Crystal record: Ag2GeSe2Te (Cmc21)

Ag2GeSe2Te was derived from Ag2SnSe2Te (Cmc21) by replacing Sn by Ge.

Structure relaxed by r2SCAN in our DFT code. Also run on that structure: the hybrid HSE06 (VASP).

Computing times, on virtual CPUs of a shared AMD EPYC server
Method | k-points | One run
r2SCAN (our DFT code) | 5×5×5 | 3.2 min on 1 CPU
r2SCAN+SOC (our DFT code) | 5×5×5 | 2.6 min on 4 CPUs
v2-sregTM (VASP) | 5×5×5 | not given
HSE06 (VASP) | 3×3×3 | not given
HISS+SOC (our DFT code) | 3×3×3 | 4.5 min on 8 CPUs
One run is the wall time to compute the 12-atom cell from scratch, at fixed geometry with those k-points, plus any analysis of its bands, orbitals and charges, which differs between methods.

Spin-orbit coupling is left out of the properties listed below, though the crystal holds Te. For the thermal conductivity, force constants were fitted to randomly displaced supercells, with k-meshes of their own, for the phonons' Boltzmann equation with three-phonon, four-phonon and isotope scattering. The crystal is perfect, ordered and at its 0 K volume, and conduction and scattering by electrons are left out. With r2SCAN or PBEsol, half of about 90 measured crystals came within a fifth and nine in ten within a factor of 2, not counting the softest and most anharmonic, for which no value is given. Heat that tunnels between modes is added, by Wigner's formula. Where a gap was too narrow for Born charges, long-range dipole forces are left out, which in tests changed a value by up to about 10%. A random alloy can conduct several times less than an ordered one, and tens of times less if its masses differ widely. A learned potential lacks long-range dipole forces, and is typically 10 to 25% from DFT.

data_Ag2GeSe2Te
_symmetry_space_group_name_H-M 'Cmc21'
_symmetry_Int_Tables_number 36
_cell_length_a 12.511
_cell_length_b 7.474
_cell_length_c 7.093
_cell_angle_alpha 90
_cell_angle_beta 90
_cell_angle_gamma 90
loop_
_atom_site_label
_atom_site_fract_x
_atom_site_fract_y
_atom_site_fract_z
Se1 0.1594 0.1785 0.1281
Ag1 0.1679 0.1534 0.4984
Ge1 0 0.3231 0.0457
Te1 0 0.6575 0.1671

At 0 K, r2SCAN finds no imaginary vibration at the zone centre.

Band gap (eV): r2SCAN gives 0.41, HSE06 gives 0.92
Formation energy (eV/atom): r2SCAN gives −0.185
Volume per atom (Å³): r2SCAN gives 27.64
Mean lattice thermal conductivity at 300 K (W/(m K)): r2SCAN gives 0.433

In r2SCAN the gap is direct; the valence edge is mainly Se p, Ag d and Te p. PBEsol in our DFT code disagrees on the mean lattice thermal conductivity at 300 K, giving 0.551 W/(m K).